Trigonal TiSn3S4Se4 from first principles

This crystal was modelled from TiSn3S4Te4 (R3m; itself made from SnS2 by substitution) by replacing Te by Se.

Method
Structure relaxed by PBEsol in the program GPAW. Also run on that structure: the hybrid HSEsol (VASP) and r2SCAN (VASP). Relaxed separately: the machine-learned potential PET-OMat-S.

Computing times, on virtual CPUs of a shared server
Method | k-points | One run
PBEsol (GPAW) | 5×5×5 | 5 min on 2 CPUs
r2SCAN (VASP) | 5×5×5 | not given
HSEsol (VASP) | 3×3×3 | not given
PET-OMat-S | n/a | under 1 s on 1 CPU
One run is the wall time to compute the 12-atom cell from scratch, at fixed geometry with those k-points, plus any analysis of its bands, orbitals and charges, which differs between methods.

The formation energy's elemental references include the S8 molecule.

Structure
data_TiSn3S4Se4
_symmetry_space_group_name_H-M 'R3m'
_symmetry_Int_Tables_number 160
_cell_length_a 7.483
_cell_length_b 7.483
_cell_length_c 17.64
_cell_angle_alpha 90
_cell_angle_beta 90
_cell_angle_gamma 120
loop_
_atom_site_label
_atom_site_fract_x
_atom_site_fract_y
_atom_site_fract_z
S1 0.0164 0.5082 0.1202
S2 0 0 0.6214
Ti1 0 0 0.3851
Sn1 0.1679 0.3358 0.2081
Se1 0.332 0.166 0.2973
Se2 0 0 0.1166

Ti has 3 S at 2.38 and 3 Se at 2.65 Å; Sn has 3 S at 2.57 to 2.61 and 3 Se at 2.68 to 2.71 Å.

Stability
At 0 K, PET-OMat-S finds no imaginary vibration at the zone centre.

Properties
Property | Method and value
Band gap (eV) | PBEsol gives 0.06, HSEsol gives 0.58, r2SCAN gives 0.30
Formation energy (eV/atom) | PBEsol gives −0.559, PET-OMat-S gives −0.532
Volume per atom (Å³) | PBEsol gives 23.76, PET-OMat-S gives 25.15
Bulk modulus (GPa) | PET-OMat-S gives 36
Harmonic-mean electron mass (m_e) | r2SCAN gives 0.544
Harmonic-mean hole mass (m_e) | r2SCAN gives 0.71